Relaxed structures: CsYCdBr6

One point defect at a time was put into CsYCdBr6: Br interstitial; Cs interstitial; Li interstitial. The perfect cell has 27 atoms. Its lattice was held, and the atoms relaxed.

CsYCdBr6 (P312), relaxed in r2SCAN:
{"group": "P312", "cell": {"a": 7.225, "c": 8.183}, "sites": [["Br", "6l", 0.3711, 0.0014, 0.6975], ["Cd", "1f", "2/3", "1/3", 0.5], ["Cs", "1a", 0, 0, 0], ["Y", "1d", "1/3", "2/3", 0.5]]}

A neutral Br interstitial in CsYCdBr6 (P312), 27-atom cell, spin-polarized, relaxed in r2SCAN:
28
Lattice="-3.6123 -6.2568 8.1825 7.2247 0 8.1825 -3.6123 6.2568 8.1825" pbc="T T T"
Br -1.308 2.221 5.448
Br -1.38 -2.348 5.748
Br 2.74 0.059 5.855
Cs -0.007 0.034 8.161
Br -2.088 -4.046 10.639
Br 1.369 -2.321 10.619
Br -2.612 0.113 10.644
Br 4.476 0.097 10.676
Br 1.265 2.273 10.827
Br -2.314 4.008 10.795
Y -3.683 -2.107 11.961
Y 3.63 -2.087 12.228
Cd 0.043 -4.146 12.33
Cd -3.646 2.065 12.344
Y -0.054 4.193 12.424
Cd 3.453 1.99 12.463
Br -1.433 -2.276 13.723
Br 2.331 -4.001 13.831
Br -4.432 -0.087 13.892
Br 2.656 -0.124 14.001
Br -1.447 2.378 14.029
Br 2.138 3.774 14.171
Cs -0.144 -0.015 16.32
Cs -7.201 -0.001 16.38
Br 2.321 -2.662 17.48
Br 1.388 2.342 18.799
Br -2.648 -0.047 18.96
Br 0.703 -1.62 19.548

A neutral Br interstitial in CsYCdBr6 (P312), 27-atom cell, spin-polarized, relaxed in PBEsol:
28
Lattice="-3.5797 -6.2003 8.0217 7.1595 0 8.0217 -3.5797 6.2003 8.0217" pbc="T T T"
Br -1.292 2.191 5.348
Br -1.369 -2.345 5.66
Br 2.733 0.063 5.763
Cs -0.003 0.019 8.002
Br -2.05 -3.966 10.368
Br 1.368 -2.313 10.387
Br -2.607 0.119 10.403
Br 4.419 0.097 10.433
Br 1.266 2.273 10.583
Br -2.287 3.96 10.56
Y -3.674 -2.089 11.706
Y 3.601 -2.061 11.988
Cd 0.041 -4.102 12.086
Cd -3.613 2.041 12.101
Cd 3.429 1.979 12.21
Y -0.053 4.156 12.178
Br -1.452 -2.274 13.458
Br 2.286 -3.916 13.611
Br -4.38 -0.098 13.64
Br 2.663 -0.113 13.757
Br -1.438 2.369 13.782
Br 2.113 3.735 13.914
Cs -0.126 -0.045 15.99
Cs -7.133 -0.001 16.052
Br 2.305 -2.689 17.164
Br 1.372 2.317 18.418
Br -2.627 -0.035 18.571
Br 0.674 -1.588 19.199

A neutral Cs interstitial in CsYCdBr6 (P312), 27-atom cell, spin-polarized, relaxed in r2SCAN:
{"group": "R3", "cell": {"a": 12.514, "c": 24.548}, "sites": [["Br", "9b", 0.0537, 0.8575, 0.7658], ["Br", "9b", 0.0879, 0.8529, 0.1022], ["Br", "9b", 0.0942, 0.2083, 0.4509], ["Br", "9b", 0.1969, 0.7387, 0.2483], ["Br", "9b", 0.2022, 0.7759, 0.904], ["Br", "9b", 0.207, 0.1038, 0.9002], ["Cd", "3a", 0, 0, 0.1639], ["Cd", "3a", 0, 0, 0.518], ["Cd", "3a", 0, 0, 0.8351], ["Cs", "3a", 0, 0, 0.3358], ["Cs", "9b", 0.0033, 0.3643, 0.343], ["Y", "9b", 0.0088, 0.6752, 0.5073]]}

A neutral Cs interstitial in CsYCdBr6 (P312), 27-atom cell, spin-polarized, relaxed in PBEsol:
{"group": "R3", "cell": {"a": 12.401, "c": 24.065}, "sites": [["Br", "9b", 0.0459, 0.8524, 0.4192], ["Br", "9b", 0.0863, 0.8538, 0.7584], ["Br", "9b", 0.0919, 0.2074, 0.1071], ["Br", "9b", 0.1947, 0.7354, 0.9066], ["Br", "9b", 0.2034, 0.7749, 0.5597], ["Br", "9b", 0.2058, 0.1026, 0.5566], ["Cd", "3a", 0, 0, 0.1752], ["Cd", "3a", 0, 0, 0.4898], ["Cd", "3a", 0, 0, 0.8209], ["Cs", "3a", 0, 0, 0.9923], ["Cs", "9b", 0.0033, 0.3656, 0], ["Y", "9b", 0.0004, 0.6575, 0.8302]]}

A neutral Li interstitial in CsYCdBr6 (P312), 27-atom cell, relaxed in r2SCAN:
{"group": "R32", "cell": {"a": 12.514, "c": 24.548}, "sites": [["Br", "18f", 0.0823, 0.5359, 0.4316], ["Br", "18f", 0.0902, 0.5458, 0.7695], ["Br", "18f", 0.1095, 0.2215, 0.4374], ["Cd", "9e", 0, 0.6621, 0.5], ["Cs", "3a", 0, 0, 0], ["Cs", "6c", 0, 0, 0.3269], ["Li", "3b", 0, 0, 0.5], ["Y", "9e", 0, 0.3323, 0.5]]}

A neutral Li interstitial in CsYCdBr6 (P312), 27-atom cell, relaxed in PBEsol:
{"group": "R32", "cell": {"a": 12.401, "c": 24.065}, "sites": [["Br", "18f", 0.0786, 0.5337, 0.9302], ["Br", "18f", 0.0893, 0.5459, 0.2688], ["Br", "18f", 0.1097, 0.2207, 0.9368], ["Cd", "9d", 0, 0.662, 0], ["Cs", "3b", 0, 0, 0.5], ["Cs", "6c", 0, 0, 0.1741], ["Li", "3a", 0, 0, 0], ["Y", "9d", 0, 0.3314, 0]]}
